Cs2PbHfSe4 (P2/m)

This crystal was built from K2PbHfSe4 (P2/m) by replacing K by Cs.

PBEsol: plane-wave DFT (VASP), gave the structure
HSE06: hybrid DFT (VASP), relaxed for itself
PET-OMat-S: machine-learned potential, relaxed for itself

Computing times, on virtual CPUs of a shared AMD EPYC server
Method | k-points | One run
PBEsol (VASP) | 4×6×3 | 2.1 min on 1 CPU
r2SCAN (VASP) | 4×6×3 | 3.7 min on 1 CPU
SCAN+rVV10 (VASP) | 4×6×3 | 2.5 min on 2 CPUs
r2SCANh (VASP) | 2×4×2 | 3.4 min on 16 CPUs
HSE06 (VASP) | 2×4×2 | 3.4 min on 16 CPUs
PET-OMat-S | n/a | under 1 s on 1 CPU
One run is the wall time to compute the 8-atom cell from scratch, at fixed geometry with those k-points, plus any analysis of its bands, orbitals and charges, which differs between methods. Semilocal runs correct the energies, forces and stresses of r2SCANh (VASP) and HSE06 (VASP) for a coarse k-mesh, and a single run's time leaves them out.

Spin-orbit coupling is left out of the properties listed below, though the crystal holds Pb. The HSE06 k-mesh is coarse, which can put its gap about 0.05 eV off.

The crystal is monoclinic (P2/m). Its primitive cell in JSON:
{"lattice_angstrom": [[7.4758, 0.0, 0.0137], [0.0, 4.106, 0.0], [-2.2647, 0.0, 8.1104]], "species": ["Cs", "Cs", "Se", "Se", "Se", "Se", "Hf", "Pb"], "fractional": [[0.0, 0.0, 0.0], [0.5, 0.5, 0.0], [0.2669, 0.0, 0.6879], [0.7331, 0.0, 0.3121], [0.3003, 0.5, 0.3205], [0.6997, 0.5, 0.6795], [0.5, 0.0, 0.5], [0.0, 0.5, 0.5]]}

Hf has 6 Se at 2.65 to 2.74 Å; Pb has 6 Se at 3.00 to 3.02 Å.

Property | PBEsol | HSE06 | PET-OMat-S
Band gap (eV) | 0.49 | 1.25 | n/a
Formation energy (eV/atom) | −1.115 | −1.239 | −1.114
Volume per atom (Å³) | 31.13 | 32.23 | 33.05
Bulk modulus (GPa) | 38 | n/a | 32
Harmonic-mean electron mass (m_e) | 0.486 | n/a | n/a
Harmonic-mean hole mass (m_e) | 0.34 | n/a | n/a

In PBEsol the gap is indirect; the valence edge is mainly Se p and Pb s; the conduction edge is mainly Hf d.

At 0 K, PBEsol finds no imaginary vibration at the zone centre, though PET-OMat-S finds a vibration that is very soft or unstable.